Relaxed structures: HgGe2S2

Films of HgGe2S2 with (11-20) faces were cut to different thicknesses. Each has the bulk's composition, and bare surfaces. Indices refer to the conventional cell of the ordered crystal (R-3m). The in-plane lattice was held at the bulk's, and all atoms relaxed.

HgGe2S2 (R-3m), relaxed in PBEsol (VASP):
{"group": "R-3m", "cell": {"a": 3.573, "c": 31.075}, "sites": [["Ge", "6c", 0, 0, 0.1982], ["Hg", "3a", 0, 0, 0], ["S", "6c", 0, 0, 0.4281]]}

The (11-20) surface of HgGe2S2 (R-3m), 3.6 Å film, relaxed in r2SCAN (VASP):
10
Lattice="10.9736 0.0655 0 -1.2178 6.1159 0 0 0 14.7867" pbc="T T F"
S 7.773 0.457 6.589
S 1.983 5.724 6.589
Hg -0.609 3.058 6.684
Ge 4.063 1.689 6.827
Ge 5.693 4.493 6.827
Ge 6.301 1.435 7.96
Ge 3.454 4.747 7.96
Hg 0 0 8.102
S 2.591 2.666 8.198
S 7.164 3.515 8.198

The (11-20) surface of HgGe2S2 (R-3m), 3.6 Å film, relaxed in PBEsol (VASP):
10
Lattice="10.5617 -0.0004 0 -1.2085 6.0696 0 0 0 14.7867" pbc="T T F"
S 7.531 0.384 6.535
S 1.822 5.686 6.535
Ge 3.878 1.707 6.825
Ge 5.475 4.362 6.825
Hg -0.604 3.035 6.905
Hg 0 0 7.882
Ge 6.08 1.327 7.962
Ge 3.274 4.742 7.962
S 2.427 2.651 8.252
S 6.927 3.418 8.252

The (11-20) surface of HgGe2S2 (R-3m), 5.4 Å film, relaxed in r2SCAN (VASP):
15
Lattice="10.9736 0.0655 0 -1.2178 6.1159 0 0 0 16.5733" pbc="T T F"
S 7.512 0.635 6.518
S 2.243 5.546 6.518
Ge 4.218 1.572 6.693
Hg -0.609 3.058 6.682
Ge 5.538 4.61 6.693
Hg 0 0 8.287
Ge 6.429 1.506 8.287
S 2.641 2.44 8.287
S 7.115 3.742 8.287
Ge 3.327 4.676 8.287
Ge 4.218 1.572 9.881
Hg -0.609 3.058 9.891
Ge 5.538 4.61 9.881
S 7.512 0.635 10.055
S 2.243 5.546 10.055

The (11-20) surface of HgGe2S2 (R-3m), 5.4 Å film, relaxed in PBEsol (VASP):
15
Lattice="10.5617 -0.0004 0 -1.2085 6.0696 0 0 0 16.5733" pbc="T T F"
S 7.283 0.593 6.496
S 2.07 5.476 6.496
Ge 4.063 1.548 6.707
Hg -0.604 3.035 6.745
Ge 5.29 4.522 6.707
Hg 0 0 8.287
Ge 6.237 1.455 8.287
S 2.447 2.371 8.287
S 6.906 3.698 8.287
Ge 3.116 4.614 8.287
Hg -0.604 3.035 9.828
Ge 4.063 1.548 9.867
Ge 5.29 4.522 9.867
S 7.283 0.593 10.077
S 2.07 5.476 10.077

The (11-20) surface of HgGe2S2 (R-3m), 7.1 Å film, relaxed in r2SCAN (VASP):
20
Lattice="10.9736 0.0655 0 -1.2178 6.1159 0 0 0 18.36" pbc="T T F"
S 7.672 0.563 6.512
S 2.083 5.618 6.512
Ge 4.184 1.611 6.563
Ge 5.572 4.571 6.563
Hg -0.609 3.058 7.576
Hg 0 0 7.695
Ge 6.321 1.325 8.145
Ge 3.435 4.856 8.145
S 2.782 2.561 8.324
S 6.974 3.62 8.324
S 7.582 0.562 10.036
S 2.173 5.619 10.036
Ge 4.043 1.798 10.215
Ge 5.712 4.383 10.215
Hg -0.609 3.058 10.665
Hg 0 0 10.784
Ge 6.181 1.513 11.797
S 2.692 2.56 11.848
S 7.063 3.621 11.848
Ge 3.575 4.669 11.797

The (11-20) surface of HgGe2S2 (R-3m), 7.1 Å film, relaxed in PBEsol (VASP):
20
Lattice="10.5617 -0.0004 0 -1.2085 6.0696 0 0 0 18.36" pbc="T T F"
S 7.432 0.517 6.504
S 1.921 5.552 6.504
Ge 4.021 1.594 6.565
Ge 5.333 4.475 6.565
Hg -0.604 3.035 7.632
Hg 0 0 7.717
Ge 6.095 1.26 8.171
Ge 3.258 4.809 8.171
S 2.587 2.517 8.315
S 6.766 3.553 8.315
S 7.37 0.518 10.045
S 1.983 5.551 10.045
Ge 3.862 1.774 10.189
Ge 5.491 4.295 10.189
Hg -0.604 3.035 10.643
Hg 0 0 10.728
Ge 5.937 1.44 11.795
Ge 3.416 4.629 11.795
S 2.526 2.518 11.856
S 6.828 3.551 11.856
